Computed properties of CoZn2Ge (P63/mmc)

CoZn2Ge was derived from IrZn2Ge (P63/mmc) by replacing Ir by Co.

The geometry is from r2SCAN (VASP, 500 eV cutoff) under symmetry constraints. Values from PBEsol (VASP) and the machine-learned potential MACE-MPA-0 follow a separate relaxation.

Computing times, on virtual CPUs of a shared Intel Xeon server
Method | k-points | One run
r2SCAN (VASP) | 11×11×5 | not given
r2SCAN (GPAW) | 11×11×5 | 2.7 min on 8 CPUs
PBEsol (VASP) | 11×11×5 | not given
rMS-RPBEl (VASP) | 11×11×5 | not given
MACE-MPA-0 | n/a | under 1 s on 1 CPU
One run is the wall time to compute the 8-atom cell from scratch, at fixed geometry with those k-points, plus any analysis of its bands, orbitals and charges, which differs between methods.

The properties listed below are for a state with no moment on Co. The density of states is a broadened average over interpolated bands, and can be 20% or more from the value at the Fermi level itself.

The crystal is hexagonal, P63/mmc (No. 194), with a = 3.975 Å, c = 7.999 Å. Its sites are Zn 4f (2/3, 1/3, 0.071); Ge 2b (0, 0, 1/4); Co 2c (1/3, 2/3, 1/4).

Property | Method and value
Formation energy (eV/atom) | r2SCAN gives −0.068, PBEsol gives −0.161, MACE-MPA-0 gives −0.119
Volume per atom (Å³) | r2SCAN gives 13.68, PBEsol gives 13.52, MACE-MPA-0 gives 14.07
Bulk modulus (GPa) | MACE-MPA-0 gives 139
Density of states at E_F (states/eV per atom) | r2SCAN gives 0.26, PBEsol gives 0.27

It has no band gap in r2SCAN, and the states at the Fermi level are mainly Co d.

At 0 K, MACE-MPA-0 finds no imaginary vibration in a supercell of 32 atoms.